Computed properties of Na2AcYS4 (P2/m)

The starting structure is a calculated one from the Alexandria database (agm004816266).

Our DFT code relaxed the cell in HSE06, with our DFT code's soft PAW datasets, plane waves to 590 eV, Gaussian smearing of 0.02 eV. That geometry also served for LDA+SOC (VASP). A copy was also relaxed with r2SCAN (our DFT code) and r2SCAN+SOC (our DFT code).

Computing times, on virtual CPUs of a shared AMD EPYC server
Method | k-points | One run
HSE06 (our DFT code) | 4×6×4 | 64 s on 4 CPUs
r2SCAN (our DFT code) | 4×6×4 | 65 s on 1 CPU
LDA+SOC (VASP) | 4×6×4 | not given
r2SCAN+SOC (our DFT code) | 4×6×4 | 74 s on 2 CPUs
MS-PBEl (VASP) | 4×6×4 | not given
M06-SX (VASP) | 2×4×2 | not given
One run is the wall time to compute the 8-atom cell from scratch, at fixed geometry with those k-points, plus any analysis of its bands, orbitals and charges, which differs between methods.

The formation energy's elemental references include the S8 molecule.

Band gap (eV): HSE06 gives 3.43, r2SCAN gives 2.87, r2SCAN+SOC gives 2.76, LDA+SOC gives 2.20
Formation energy (eV/atom): HSE06 gives −2.016, r2SCAN gives −2.121, r2SCAN+SOC gives −2.120
Volume per atom (Å³): HSE06 gives 25.12, r2SCAN gives 25.10, r2SCAN+SOC gives 25.08
Harmonic-mean hole mass (m_e): r2SCAN+SOC gives 0.78, LDA+SOC gives 0.72
Highest TO phonon at Γ (cm⁻¹): HSE06 gives 275, r2SCAN gives 275

In HSE06 the gap is nearly direct.

At 0 K, HSE06 finds no imaginary vibration at the zone centre.

The crystal is monoclinic (P2/m). Its primitive cell in extended XYZ format, in Å:
8
Lattice="7.1024 0 -0.0002 0 4.1597 0 -2.4604 0 6.8011" pbc="T T T"
Na 0 0 0
Na -1.23 2.08 3.401
S 0.025 0 5.254
S 4.617 0 1.547
S 1.294 2.08 1.596
S 3.348 2.08 5.205
Y 3.551 2.08 0
Ac 2.321 0 3.4

Na has 6 S at 2.92 to 3.10 Å; Ac has 6 S at 2.94 to 2.95 Å; Y has 6 S at 2.76 to 2.80 Å.